Cubic Zr4Co4Sb3P from first principles

This crystal was derived from ZrCoBi (F-43m) by replacing 75% of the Bi by Sb in an ordered pattern, then replacing Bi by P.

How was it computed?
We optimised the atoms and lattice with plane-wave PBE in VASP, keeping the symmetry. For comparison we relaxed it with the machine-learned potential PET-OMat-S.

Computing times, on virtual CPUs of a shared server
Method | k-points | One run
PBE (VASP) | 4×4×4 | 1.7 min on 1 CPU
PET-OMat-S | n/a | under 1 s on 1 CPU
One run is the wall time to compute the 12-atom cell from scratch, at fixed geometry with those k-points, plus any analysis of its bands, orbitals and charges, which differs between methods.

The properties listed below are for a state with no moment on Co. The formation energy's elemental references include orthorhombic P.

Where are the atoms?
The crystal is cubic (P-43m). Its primitive cell in POSCAR format:
Zr4Co4Sb3P
1.0
6.0068 0 0
0 6.0068 0
0 0 6.0068
Co Zr Sb P
4 4 3 1
Direct
0.757 0.743 0.757
0.243 0.257 0.757
0.757 0.257 0.243
0.243 0.743 0.243
0 0 0
0.5 0.5 0
0 0.5 0.5
0.5 0 0.5
0.5 0.5 0.5
0 0 0.5
0.5 0 0
0 0.5 0

What is known of its stability?
At 0 K, PBE finds no imaginary vibration at the zone centre.

What does the calculation predict?
Property | PBE | PET-OMat-S
Band gap (eV) | 1.04 | n/a
Formation energy (eV/atom) | −0.772 | −0.772
Volume per atom (Å³) | 18.06 | 18.04
Bulk modulus (GPa) | 141 | 127
Harmonic-mean hole mass (m_e) | 1.65 | n/a
Shear modulus (GPa) | 77 | 82
Debye temperature from elasticity (K) | 402 | 412
Highest TO phonon at Γ (cm⁻¹) | 262 | 263

In PBE the gap is indirect; the valence edge is mainly Co d; the conduction edge is mainly Co d.